Relaxed structures: Pt5Ag6

The outermost plane of Pt on both faces of a (100) film of Pt5Ag6 was replaced by Ni, Pd or Au. The film has 11 atoms in its cell. They relaxed, at the in-plane lattice that an earlier step gave it.

A (100) film of Pt5Ag6, about 9 Å thick ({211} on the underlying cubic axes), relaxed in PBEsol:
11
Lattice="2.7813 0 0 0 6.8747 0 0 0 21.3533" pbc="T T F"
Pt 0 0.016 6.668
Ag 1.391 4.617 7.365
Ag 0 2.297 8.125
Ag 1.391 6.828 9.051
Pt 0 4.477 9.893
Pt 1.391 2.277 10.677
Pt 0 0.077 11.46
Ag 1.391 4.6 12.302
Ag 0 2.257 13.228
Ag 1.391 6.811 13.988
Pt 0 4.538 14.685

A (100) film of Pt5Ag6, about 9 Å thick ({211} on the underlying cubic axes), with Ni for the outermost Pt, spin-polarized, relaxed in PBEsol:
11
Lattice="2.7813 0 0 0 6.8747 0 0 0 21.0148" pbc="T T F"
Ni 0 6.744 6.773
Ag 1.391 4.573 7.181
Ag 0 2.204 7.931
Ag 1.391 6.794 8.949
Pt 0 4.439 9.652
Pt 1.391 2.277 10.507
Pt 0 0.115 11.363
Ag 1.391 4.634 12.066
Ag 0 2.349 13.084
Ag 1.391 6.855 13.834
Ni 0 4.684 14.242

A (100) film of Pt5Ag6, about 9 Å thick ({211} on the underlying cubic axes), with Pd for the outermost Pt, relaxed in PBEsol:
11
Lattice="2.7813 0 0 0 6.8747 0 0 0 21.0148" pbc="T T F"
Pd 0 6.859 6.505
Ag 1.391 4.592 7.221
Ag 0 2.269 7.974
Ag 1.391 6.821 8.877
Pt 0 4.483 9.719
Pt 1.391 2.277 10.507
Pt 0 0.07 11.296
Ag 1.391 4.607 12.137
Ag 0 2.284 13.04
Ag 1.391 6.836 13.794
Pd 0 4.569 14.51

A (100) film of Pt5Ag6, about 9 Å thick ({211} on the underlying cubic axes), with Au for the outermost Pt, relaxed in PBEsol:
11
Lattice="2.7813 0 0 0 6.8747 0 0 0 21.0148" pbc="T T F"
Au 0 0.045 6.409
Ag 1.391 4.612 7.208
Ag 0 2.309 7.977
Ag 1.391 6.835 8.875
Pt 0 4.493 9.718
Pt 1.391 2.277 10.507
Pt 0 0.061 11.297
Ag 1.391 4.594 12.139
Ag 0 2.245 13.038
Ag 1.391 6.816 13.807
Au 0 4.509 14.606
